Relaxed structures: Cu2ZnGeS4

In Cu2ZnGeS4, one Cu atom in 8 was replaced by Ag, Cd or Pb. All runs used one cell of 32 atoms, in which the atoms and the lattice relaxed.

Cu2ZnGeS4 (Pmn21), relaxed in SOGGA (VASP):
{"group": "Pmn2_1", "cell": {"a": 7.345, "b": 6.403, "c": 6.108}, "sites": [["Cu", "4b", 0.2488, 0.8287, 0.9985], ["Ge", "2a", 0, 0.3326, 0.0068], ["S", "2a", 0, 0.3201, 0.6389], ["S", "2a", 0, 0.6625, 0.1267], ["S", "4b", 0.2456, 0.1594, 0.1315], ["Zn", "2a", 0, 0.6564, 0.5068]]}

Ag substituting for Cu in Cu2ZnGeS4 (Pmn21), 1 in 8, relaxed in r2SCAN (our DFT code):
32
Lattice="-0.0011 -6.5405 -6.2139 0.005 6.539 -6.2123 7.4367 0.0028 -6.2155" pbc="T T T"
Cu 5.579 1.103 -15.543
Zn 7.428 -2.27 -15.44
S 5.521 -1.057 -14.726
S 7.423 2.117 -14.634
Ag 1.838 -1.081 -12.47
Cu 5.577 -1.099 -12.453
Ge 7.431 -4.332 -12.381
Ge 7.407 2.148 -12.376
Zn 3.745 2.279 -12.387
S 7.426 -2.21 -11.674
S 5.648 -5.495 -11.613
S 5.601 1.033 -11.611
S 7.311 4.211 -11.559
S 3.837 -2.207 -11.478
S 1.827 1.232 -11.529
Zn 7.412 -2.267 -9.325
Cu 1.873 1.135 -9.25
Cu 5.575 1.104 -9.323
Ge 3.735 4.36 -9.326
Ge 3.74 -2.195 -9.249
S 1.9 5.487 -8.712
S 3.725 -4.316 -8.517
S 1.911 -1.064 -8.527
S 5.547 -1.06 -8.508
S 3.741 2.252 -8.526
Cu 1.854 -1.113 -6.24
Cu 5.588 -1.092 -6.239
Zn 3.736 2.208 -6.17
S 3.728 -2.087 -5.367
S 1.807 1.057 -5.429
Cu 1.879 1.159 -3.149
S 0.009 2.088 -2.207

Ag substituting for Cu in Cu2ZnGeS4 (Pmn21), 1 in 8, relaxed in PBEsol (our DFT code):
32
Lattice="-0.0018 -6.4789 -6.1676 0.0043 6.4805 -6.1693 7.4009 0.0043 -6.17" pbc="T T T"
Cu 5.549 1.101 -15.428
Zn 7.391 -2.237 -15.327
S 5.506 -1.027 -14.606
S 7.386 2.091 -14.554
Ag 1.833 -1.086 -12.376
Cu 5.557 -1.086 -12.358
Ge 7.395 -4.293 -12.292
Ge 7.372 2.136 -12.288
Zn 3.724 2.254 -12.3
S 7.394 -2.162 -11.588
S 5.606 -5.456 -11.516
S 5.563 1.017 -11.516
S 7.276 4.211 -11.48
S 3.818 -2.171 -11.42
S 1.828 1.196 -11.442
Zn 7.376 -2.239 -9.255
Cu 5.549 1.101 -9.255
Ge 3.716 4.321 -9.256
Ge 3.72 -2.172 -9.182
Cu 1.863 1.131 -9.187
S 1.878 5.454 -8.632
S 3.706 -4.303 -8.458
S 1.889 -1.034 -8.452
S 3.722 2.202 -8.466
S 5.531 -1.031 -8.437
Cu 1.843 -1.102 -6.19
Cu 5.555 -1.083 -6.192
Zn 3.717 2.185 -6.127
S 1.81 1.036 -5.38
S 3.706 -2.058 -5.347
Cu 1.868 1.151 -3.126
S 0.008 2.061 -2.217

Ag substituting for Cu in Cu2ZnGeS4 (Pmn21), 1 in 8, relaxed in SOGGA (VASP):
32
Lattice="-0.0021 -6.4526 -6.146 0.0043 6.4537 -6.1471 7.3651 0.0042 -6.1479" pbc="T T T"
Cu 5.52 1.1 -15.377
Zn 7.356 -2.232 -15.267
S 5.477 -1.021 -14.557
S 7.35 2.08 -14.496
Ag 1.82 -1.083 -12.34
Cu 5.528 -1.086 -12.317
Zn 3.707 2.247 -12.253
Ge 7.359 -4.277 -12.246
Ge 7.336 2.126 -12.243
S 5.58 -5.435 -11.477
S 7.357 -2.158 -11.546
S 5.537 1.01 -11.476
S 3.794 -2.159 -11.375
S 1.819 1.185 -11.403
S 7.245 4.189 -11.435
Zn 7.338 -2.234 -9.22
Cu 1.856 1.128 -9.155
Cu 5.52 1.099 -9.225
Ge 3.698 4.305 -9.222
Ge 3.701 -2.162 -9.148
S 1.868 5.434 -8.603
S 3.688 -4.281 -8.426
S 1.88 -1.028 -8.423
S 5.502 -1.025 -8.409
S 3.705 2.199 -8.435
Cu 1.833 -1.103 -6.17
Cu 5.536 -1.082 -6.173
Zn 3.699 2.178 -6.104
S 1.8 1.028 -5.364
S 3.691 -2.046 -5.324
Cu 1.861 1.152 -3.12
S 0.008 2.048 -2.203

Ag substituting for Cu in Cu2ZnGeS4 (Pmn21), 1 in 8, relaxed in HSE06 (our DFT code):
32
Lattice="-0.0001 -6.6072 -6.2476 0.0043 6.6037 -6.2439 7.4795 0.0008 -6.2482" pbc="T T T"
Cu 5.609 1.117 -15.624
Zn 7.474 -2.308 -15.524
S 5.543 -1.09 -14.827
S 7.468 2.143 -14.686
Ag 1.845 -1.092 -12.527
Cu 5.608 -1.118 -12.518
Ge 7.473 -4.38 -12.445
Ge 7.452 2.161 -12.441
Zn 3.766 2.309 -12.445
S 5.692 -5.532 -11.697
S 7.465 -2.274 -11.729
S 5.648 1.056 -11.694
S 1.822 1.243 -11.616
S 7.367 4.219 -11.627
S 3.845 -2.231 -11.521
Zn 7.459 -2.302 -9.363
Cu 5.603 1.12 -9.372
Ge 3.755 4.407 -9.37
Ge 3.762 -2.215 -9.3
Cu 1.885 1.145 -9.302
S 1.924 5.525 -8.756
S 3.749 -4.32 -8.56
S 1.938 -1.098 -8.589
S 5.564 -1.09 -8.572
S 3.759 2.313 -8.571
Cu 1.863 -1.136 -6.266
Cu 5.627 -1.11 -6.27
Zn 3.752 2.245 -6.198
S 1.804 1.08 -5.474
S 3.755 -2.121 -5.366
Cu 1.892 1.174 -3.159
S 0.007 2.12 -2.191

Cd substituting for Cu in Cu2ZnGeS4 (Pmn21), 1 in 8, relaxed in r2SCAN (our DFT code):
32
Lattice="0.0043 -6.5477 -6.2186 -0.0006 6.5431 -6.2137 7.5399 -0.0051 -6.2184" pbc="T T T"
Cu 5.66 1.11 -15.544
Zn 7.527 -2.252 -15.417
S 5.641 -1.052 -14.731
S 7.53 2.111 -14.673
Cu 5.686 -1.105 -12.461
Ge 7.503 -4.334 -12.401
Cd 1.869 -1.106 -12.411
Ge 7.521 2.097 -12.396
Zn 3.834 2.283 -12.418
S 7.541 -2.203 -11.671
S 5.711 -5.505 -11.615
S 5.667 1.036 -11.614
S 7.377 4.217 -11.564
S 3.925 -2.235 -11.527
S 1.867 1.257 -11.544
Zn 7.485 -2.273 -9.328
Cu 5.659 1.104 -9.324
Ge 3.813 4.349 -9.318
Ge 3.783 -2.186 -9.214
Cu 1.892 1.131 -9.249
S 1.883 5.482 -8.699
S 3.783 -4.363 -8.532
S 1.885 -1.055 -8.527
S 5.661 -1.06 -8.514
S 3.79 2.193 -8.541
Cu 1.878 -1.11 -6.235
Cu 5.637 -1.095 -6.242
Zn 3.793 2.154 -6.204
S 3.767 -2.094 -5.397
S 1.858 1.058 -5.413
Cu 1.89 1.171 -3.13
S -0.001 2.104 -2.234

Cd substituting for Cu in Cu2ZnGeS4 (Pmn21), 1 in 8, relaxed in PBEsol (our DFT code):
32
Lattice="0.0026 -6.4889 -6.1755 -0.0017 6.4891 -6.1756 7.4968 -0.0024 -6.1761" pbc="T T T"
Cu 5.623 1.11 -15.442
Zn 7.484 -2.223 -15.319
S 5.614 -1.019 -14.62
S 7.484 2.086 -14.607
Cu 5.652 -1.089 -12.372
Ge 7.456 -4.295 -12.318
Cd 1.859 -1.099 -12.33
Ge 7.477 2.08 -12.315
Zn 3.809 2.262 -12.338
S 5.656 -5.47 -11.525
S 3.909 -2.205 -11.457
S 5.614 1.02 -11.524
S 1.872 1.241 -11.457
S 7.325 4.214 -11.489
Zn 7.441 -2.25 -9.27
Cu 5.625 1.104 -9.261
Ge 3.794 4.313 -9.255
Cu 1.882 1.127 -9.192
Ge 3.759 -2.164 -9.147
S 1.865 5.452 -8.642
S 3.76 -4.344 -8.479
S 1.87 -1.027 -8.456
S 3.767 2.154 -8.484
S 5.631 -1.032 -8.449
S 7.496 2.074 -8.426
Cu 1.867 -1.1 -6.187
Cu 5.601 -1.086 -6.199
Zn 3.769 2.136 -6.16
S 0.002 -2.147 -5.421
S 3.744 -2.065 -5.377
S 1.867 1.035 -5.366
Cu 1.881 1.163 -3.107

Cd substituting for Cu in Cu2ZnGeS4 (Pmn21), 1 in 8, relaxed in SOGGA (VASP):
32
Lattice="0.0034 -6.4624 -6.1544 -0.002 6.4607 -6.1525 7.4681 -0.004 -6.1543" pbc="T T T"
Cu 5.602 1.108 -15.388
Zn 7.456 -2.221 -15.258
S 5.593 -1.016 -14.573
S 7.457 2.071 -14.542
Ge 7.428 -4.28 -12.272
Cd 1.85 -1.099 -12.291
Cu 5.629 -1.092 -12.334
Ge 7.448 2.066 -12.268
Zn 3.798 2.255 -12.294
S 5.641 -5.449 -11.486
S 5.597 1.011 -11.487
S 3.897 -2.198 -11.412
S 1.863 1.239 -11.417
S 7.293 4.182 -11.443
Zn 7.41 -2.248 -9.235
Cu 1.878 1.124 -9.16
Cu 5.603 1.101 -9.233
Ge 3.779 4.297 -9.222
Ge 3.744 -2.152 -9.111
S 1.856 5.428 -8.618
S 3.755 2.148 -8.455
S 3.746 -4.323 -8.448
S 1.86 -1.023 -8.427
S 5.613 -1.027 -8.421
S 7.467 2.059 -8.386
Cu 1.856 -1.098 -6.168
Cu 5.585 -1.086 -6.181
Zn 3.755 2.126 -6.139
S 0.001 -2.144 -5.401
S 3.73 -2.052 -5.354
S 1.854 1.03 -5.35
Cu 1.874 1.161 -3.099

Pb substituting for Cu in Cu2ZnGeS4 (Pmn21), 1 in 8, relaxed in r2SCAN (our DFT code):
32
Lattice="0.0135 -6.6985 -6.3478 0.0856 6.5927 -6.2354 7.5062 -0.0121 -6.3515" pbc="T T T"
Cu 5.731 1.024 -15.755
S 5.674 -1.19 -15.012
S 7.567 2.061 -14.813
Pb 1.533 -0.967 -12.773
Cu 5.518 -1.21 -12.732
Ge 7.514 -4.377 -12.59
Zn 3.939 2.257 -12.594
Ge 7.509 2.003 -12.543
S 7.424 -2.25 -11.934
S 5.752 -5.607 -11.819
S 3.748 -2.292 -11.824
S 5.702 0.891 -11.777
S 1.977 1.493 -11.481
S 7.262 3.984 -11.539
Zn 7.47 -2.395 -9.573
Ge 3.96 4.299 -9.551
Cu 5.768 1.026 -9.466
Ge 3.858 -2.285 -9.398
Zn 0.111 -2.401 -9.217
Cu 1.987 1.097 -9.228
S 3.783 -4.54 -8.659
S 3.928 2.196 -8.677
S 1.938 -1.111 -8.615
S 5.819 -1.087 -8.6
Cu 1.861 -1.181 -6.321
Cu 5.716 -1.07 -6.34
Zn 3.804 2.248 -6.319
S 3.82 -2.134 -5.583
S 1.898 1.019 -5.502
Cu 1.948 1.113 -3.193
S 1.981 -1.199 -2.856
S 0.104 2.088 -2.148

Pb substituting for Cu in Cu2ZnGeS4 (Pmn21), 1 in 8, relaxed in PBEsol (our DFT code):
32
Lattice="0.0125 -6.6279 -6.2962 0.0785 6.5345 -6.1967 7.4547 -0.0094 -6.3015" pbc="T T T"
Cu 5.691 1.023 -15.642
S 5.651 -1.144 -14.874
S 7.515 2.034 -14.734
Pb 1.475 -0.937 -12.695
Cu 5.473 -1.195 -12.623
Ge 7.458 -4.332 -12.499
Ge 7.45 1.992 -12.453
Zn 3.909 2.243 -12.509
S 7.371 -2.194 -11.847
S 5.691 -5.562 -11.716
S 3.705 -2.249 -11.73
S 5.639 0.878 -11.678
S 1.973 1.485 -11.387
S 7.167 3.971 -11.434
Zn 7.424 -2.375 -9.506
Ge 3.944 4.261 -9.487
Cu 5.727 1.026 -9.403
Ge 3.836 -2.255 -9.328
Cu 1.98 1.096 -9.162
Zn 0.118 -2.36 -9.137
S 3.763 -4.501 -8.604
S 3.903 2.149 -8.605
S 1.935 -1.082 -8.528
S 5.78 -1.067 -8.538
Cu 1.841 -1.163 -6.257
Cu 5.685 -1.053 -6.294
Zn 3.773 2.228 -6.266
S 3.79 -2.095 -5.569
S 1.894 1 -5.45
Cu 1.931 1.105 -3.165
S 1.961 -1.172 -2.845
S 0.101 2.053 -2.171

Pb substituting for Cu in Cu2ZnGeS4 (Pmn21), 1 in 8, relaxed in SOGGA (VASP):
32
Lattice="0.0126 -6.6011 -6.2821 0.0796 6.4983 -6.1725 7.4103 -0.0135 -6.2832" pbc="T T T"
Cu 5.662 1.011 -15.595
S 5.624 -1.151 -14.833
S 7.479 2.003 -14.676
Pb 1.402 -0.907 -12.712
Cu 5.408 -1.208 -12.593
Ge 7.414 -4.317 -12.457
Zn 3.889 2.218 -12.466
Ge 7.408 1.973 -12.406
S 7.31 -2.19 -11.817
S 5.65 -5.532 -11.684
S 3.625 -2.213 -11.696
S 5.609 0.856 -11.641
S 7.133 3.938 -11.385
S 1.961 1.461 -11.343
Zn 7.384 -2.389 -9.485
Ge 3.938 4.226 -9.462
Cu 5.704 1.01 -9.378
Ge 3.829 -2.253 -9.311
Zn 0.138 -2.359 -9.101
Cu 1.985 1.079 -9.124
S 3.74 -4.481 -8.578
S 3.896 2.139 -8.573
S 1.952 -1.091 -8.495
S 5.756 -1.075 -8.507
Cu 5.66 -1.046 -6.27
Cu 1.825 -1.17 -6.231
Zn 3.744 2.246 -6.242
S 3.773 -2.092 -5.553
S 1.888 0.99 -5.434
Cu 1.922 1.093 -3.157
S 1.959 -1.18 -2.865
S 0.107 2.036 -2.148

Pb substituting for Cu in Cu2ZnGeS4 (Pmn21), 1 in 8, relaxed in HSE06 (our DFT code):
32
Lattice="0.0131 -6.7583 -6.3941 0.0892 6.6423 -6.2711 7.5395 -0.0148 -6.3945" pbc="T T T"
Cu 5.758 1.036 -15.852
S 5.691 -1.236 -15.138
S 7.613 2.079 -14.873
Pb 1.494 -0.989 -12.905
Cu 5.526 -1.247 -12.822
Ge 7.548 -4.429 -12.667
Zn 3.964 2.261 -12.667
Ge 7.555 2.009 -12.619
S 7.449 -2.318 -12.003
S 5.778 -5.622 -11.919
S 3.7 -2.281 -11.895
S 5.756 0.898 -11.875
S 1.972 1.454 -11.587
S 7.327 3.982 -11.618
Zn 7.514 -2.427 -9.629
Ge 3.979 4.332 -9.608
Ge 3.885 -2.293 -9.473
Cu 5.793 1.025 -9.522
Zn 0.121 -2.446 -9.275
Cu 1.994 1.081 -9.289
S 3.808 -4.518 -8.713
S 1.976 -1.163 -8.68
S 5.84 -1.126 -8.662
S 3.943 2.255 -8.741
Cu 1.872 -1.212 -6.351
Cu 5.734 -1.078 -6.373
Zn 3.811 2.314 -6.364
S 3.849 -2.186 -5.583
S 1.907 1.039 -5.555
Cu 1.978 1.151 -3.213
S 2.008 -1.21 -2.891
S 0.105 2.111 -2.116
